Magnetic moments of NdVZn5 (Pnma)

The starting structure is that of PrCu5In (Pnma), with Pr replaced by Nd, In replaced by V, and Cu replaced by Zn.

VASP relaxed the atoms and the lattice in PBE, with PBE PAW potentials (V_pv, Zn, Nd_3), a 520 eV cutoff, Gaussian smearing of 0.1 eV and 3×5×3 k-points along the computed cell's own vectors. The spins are collinear and spin–orbit coupling is left out, so no moment has an orbital part. An atom's moment is the part within a sphere round it, so the atoms' moments needn't add up to the cell's. In a test, such moments on V to Ni lay typically 0.2 to 0.4 μB from measured ordered moments. In a test, a search of spin orders like the one below ended with antiparallel spins for three in four known antiferromagnets, and with parallel ones for seven in eight ferromagnets.

Computing times, on virtual CPUs of a shared Intel Xeon server
Method | k-points | Work | Runs | Total CPU time
PBE (VASP) | 3×5×3 | 1 cell of 28 atoms, relaxed | 4 | 4.6 h
A total includes any relaxation, mostly from another method's geometry, and further runs for band edges, spin states, other properties or references, whose cells and meshes can differ.

The 4f electrons of Nd are frozen in the core, as in Nd³⁺, so no computed moment includes theirs. By Hund's rules the free ion has 3.27 μB, from spin and orbit together, and a crystal's field can lower that. The PBE formation energy is against the pure elements, each relaxed by the same method, and has no fitted corrections. In a test on known compounds, such values lay typically 0.05 eV per atom from measured enthalpies, and over 0.18 in one case of ten. It doesn't show whether the crystal is stable against other compounds.

Net spin moment of the 28-atom cell, without the 4f electrons of Nd: PBE gives 10.38 μB
Formation energy: PBE gives −0.150 eV/atom
Volume: PBE gives 17.37 Å³ per atom

In PBE the state given has parallel spins, and no gap or one of under 0.1 eV. Its spins started with sizes of 2.5 μB on V. The crystal was first relaxed from a start with parallel spins, and two other patterns of signs were then tried at that geometry. The first state is the one given. The nearest other had antiparallel spins that cancel, and lay 17 meV per atom of V above it. An order that wasn't tried may lie lower. The relaxation kept the symmetry of the atoms and their starting spins. Any distortions of under 0.02 Å were then averaged out.

The crystal is orthorhombic, Pnma (No. 62), with a = 8.451 Å, b = 5.293 Å, c = 10.871 Å. These and the sites are of the conventional cell, and the computed one has 28 atoms.

Element | Site | Position | Spin moment in PBE, without the 4f electrons of Nd (μB)
V | 4c | 0.1369, 1/4, 0.8568 | 2.21
Zn | 4c | 0.3139, 1/4, 0.2582 | −0.02
Zn | 8d | 0.0674, 0.5114, 0.3105 | 0.00
Zn | 4c | 0.0543, 1/4, 0.0941 | −0.01
Zn | 4c | 0.4004, 1/4, 0.0204 | −0.01
Nd | 4c | 0.2415, 3/4, 0.0653 | 0.02